Crystal record: Ho2Co3Ga9 (Cmcm)

The starting structure is Materials Project mp-14125.

VASP relaxed the atoms and the lattice in PBE, with PBE PAW potentials (Co, Ga_d, Ho_3), a 520 eV cutoff, Gaussian smearing of 0.1 eV and 4×4×3 k-points along the computed cell's own vectors. The spins are collinear and spin–orbit coupling is left out, so no moment has an orbital part. An atom's moment is the part within a sphere round it, so the atoms' moments needn't add up to the cell's.

Computing times, on virtual CPUs of a shared Intel Xeon server
Method | k-points | Work | Runs | Total CPU time
PBE (VASP) | 4×4×3 | 1 cell of 28 atoms, relaxed | 4 | 7.3 h
A total includes any relaxation, mostly from another method's geometry, and further runs for band edges, spin states, other properties or references, whose cells and meshes can differ.

The 4f electrons of Ho are frozen in the core, as in Ho³⁺, so no computed moment includes theirs. By Hund's rules the free ion has 10 μB, from spin and orbit together, and a crystal's field can lower that. The PBE formation energy is against the pure elements, each relaxed by the same method, and has no fitted corrections. In a test on known compounds, such values lay typically 0.05 eV per atom from measured enthalpies, and over 0.18 in one case of ten. It doesn't show whether the crystal is stable against other compounds.

The crystal is orthorhombic, Cmcm (No. 63), with a = 12.724 Å, b = 7.380 Å, c = 9.409 Å. These and the sites are of the conventional cell, and the computed one has 28 atoms.

Element | Site | Position | Spin moment in PBE, without the 4f electrons of Ho (μB)
Co | 8e | 0.3291, 0, 0 | 0.00
Co | 4a | 0, 0, 0 | 0.00
Ga | 16h | 0.1672, 0.1669, 0.0720 | 0.00
Ga | 8f | 0, 0.6666, 0.0583 | 0.00
Ga | 4c | 0, 0.1206, 1/4 | 0.00
Ga | 8g | 0.1072, 0.4437, 1/4 | 0.00
Ho | 8g | 0.3356, 0.3329, 1/4 | 0.00

Net spin moment of the 28-atom cell, without the 4f electrons of Ho: PBE gives 0.00 μB
Formation energy: PBE gives −0.478 eV/atom
Volume: PBE gives 15.78 Å³ per atom

In PBE the state given has no atom with a moment of 0.1 μB or more, and no gap or one of under 0.1 eV. Its spins started with sizes of 2.5 μB on Co. The crystal was first relaxed from a start with parallel spins, and two other patterns of signs were then tried at that geometry. Both ended with much the same moments as the first. An order that wasn't tried may lie lower. The relaxation kept the symmetry of the atoms and their starting spins. Any distortions of under 0.02 Å were then averaged out.